Computed properties of Ir4NiCu (P3m1)

Ir4NiCu was built from Co4NiCu (P3m1; itself made from Co by substitution) by replacing Co by Ir.

The geometry is from r2SCAN (VASP, 500 eV cutoff) under symmetry constraints. Values from the machine-learned potential PET-OMat-S, SCAN (VASP) and LDA (Quantum ESPRESSO) follow a separate relaxation.

Computing times, on virtual CPUs of a shared Intel Xeon server
Method | k-points | One run
r2SCAN (VASP) | 17×17×3 | not given
LDA (Quantum ESPRESSO) | 17×17×3 | 3.6 min on 8 CPUs
SCAN (VASP) | 17×17×3 | not given
TM (VASP) | 17×17×3 | not given
PET-OMat-S | n/a | under 1 s on 1 CPU
PBEsol+DMFT (w2dynamics) | 22×22×4 | not given
One run is the wall time to compute the 6-atom cell from scratch, at fixed geometry with those k-points, plus any analysis of its bands, orbitals and charges, which differs between methods. DMFT's k-points and times are for primitive cells, which can have fewer atoms, and one run covers its bands and all the iterations of its loop.

The properties listed below are for a state with no moment on Ni. Optical values are for the mean permittivity over polarisations, from direct transitions, broadened by 0.1 eV or more, and lack excitons, local fields and phonons. They have a k-mesh of their own (28×28×6), which can leave them a few per cent off. Free electrons have Gaussian fillings of 0.2 eV here, and an assumed damping of 0.1 eV. In tests on known metals, the reflectance of orange or red light was typically 5 points off, but up to 30 in coloured ones such as copper and gold. In tests on known crystals, the index and extinction at 193 nm were typically 0.1 off, and at times 0.6.

data_Ir4NiCu
_symmetry_space_group_name_H-M 'P3m1'
_symmetry_Int_Tables_number 156
_cell_length_a 2.701
_cell_length_b 2.701
_cell_length_c 12.763
_cell_angle_alpha 90
_cell_angle_beta 90
_cell_angle_gamma 120
loop_
_atom_site_label
_atom_site_fract_x
_atom_site_fract_y
_atom_site_fract_z
Ir1 0 0 0.0796
Ir2 0.3333 0.6667 0.2529
Ir3 0 0 0.4266
Ir4 0 0 0.7438
Ni1 0.3333 0.6667 0.5854
Cu1 0.3333 0.6667 0.9118

Formation energy (eV/atom): r2SCAN gives 0.103, PET-OMat-S gives 0.086, SCAN gives 0.087, LDA gives 0.108
Volume per atom (Å³): r2SCAN gives 13.44, PET-OMat-S gives 13.70, SCAN gives 12.86, LDA gives 12.96
Reflectance at 589 nm (%): r2SCAN gives 68.0
Refractive index at 589 nm: r2SCAN gives 3.20
Extinction coefficient at 193 nm: r2SCAN gives 1.90
Bulk modulus (GPa): PET-OMat-S gives 262

It has no band gap in r2SCAN, and the states at the Fermi level are mainly Ir d and Ni d. Dynamical mean-field theory (PBEsol+DMFT in w2dynamics; U = 8.5 eV and J = 0.93 eV on Ni d) describes the paramagnet at 600 K. Such results depend on U and J. The paramagnet is a Fermi liquid. It has a mass enhancement of 1.2 and no large unscreened d moment.

At 0 K, PET-OMat-S finds no imaginary vibration at the zone centre. In r2SCAN it is unstable against its elements.